Relaxed structures: MnFe2Co

The amount of Ti in MnFe2Co was varied, by putting it in place of one Mn atom in cells of 32 and 16 atoms. In each cell the atoms and the lattice relaxed.

Ti substituting for Mn in MnFe2Co (P4mm), 12.5% Ti, spin-polarized, relaxed in PBEsol:
{"group": "I4mm", "cell": {"a": 7.908, "c": 11.245}, "sites": [["Co", "8d", 0, 0.2497, 0.8756], ["Co", "8d", 0, 0.2533, 0.3776], ["Fe", "2a", 0, 0, 0.5018], ["Fe", "2a", 0, 0, 0.9999], ["Fe", "4b", 0, 0.5, 0.0004], ["Fe", "8c", 0.2498, 0.2498, 0.0007], ["Fe", "8d", 0, 0.2498, 0.6253], ["Fe", "8d", 0, 0.253, 0.1238], ["Mn", "2a", 0, 0, 0.7481], ["Mn", "4b", 0, 0.5, 0.2477], ["Mn", "8c", 0.2489, 0.2489, 0.7482], ["Ti", "2a", 0, 0, 0.2491]]}

Ti substituting for Mn in MnFe2Co (P4mm), 25% Ti, spin-polarized, relaxed in PBEsol:
{"group": "I4mm", "cell": {"a": 5.606, "c": 11.294}, "sites": [["Co", "8c", 0.2461, 0.2461, 0.1273], ["Fe", "2a", 0, 0, 0.2523], ["Fe", "2a", 0, 0, 0.7486], ["Fe", "4b", 0, 0.5, 0.251], ["Fe", "8c", 0.2464, 0.2464, 0.8735], ["Mn", "2a", 0, 0, 0.9975], ["Mn", "4b", 0, 0.5, 0.4988], ["Ti", "2a", 0, 0, 0.4988]]}
